Relaxed structures: IrNiSi2

In IrNiSi2, every Ni atom was replaced by Co or Pd. Each began in the structure of IrNiSi2, and the atoms and the lattice relaxed within its symmetry.

IrPdSi2 (Pmc21), relaxed in PBE (VASP):
{"group": "Pmc2_1", "cell": {"a": 3.505, "b": 6.141, "c": 5.498}, "sites": [["Ir", "2a", 0, 0.0514, 0.5023], ["Pd", "2b", 0.5, 0.4469, 0.501], ["Si", "2a", 0, 0.3178, 0.1785], ["Si", "2b", 0.5, 0.1644, 0.8182]]}

IrPdSi2 (Pmc21), held on the lattice of IrNiSi2, relaxed in PBE (VASP):
{"group": "Pmc2_1", "cell": {"a": 3.307, "b": 5.974, "c": 5.427}, "sites": [["Ir", "2a", 0, 0.059, 0.5082], ["Pd", "2b", 0.5, 0.4464, 0.4947], ["Si", "2a", 0, 0.3149, 0.174], ["Si", "2b", 0.5, 0.1725, 0.8232]]}
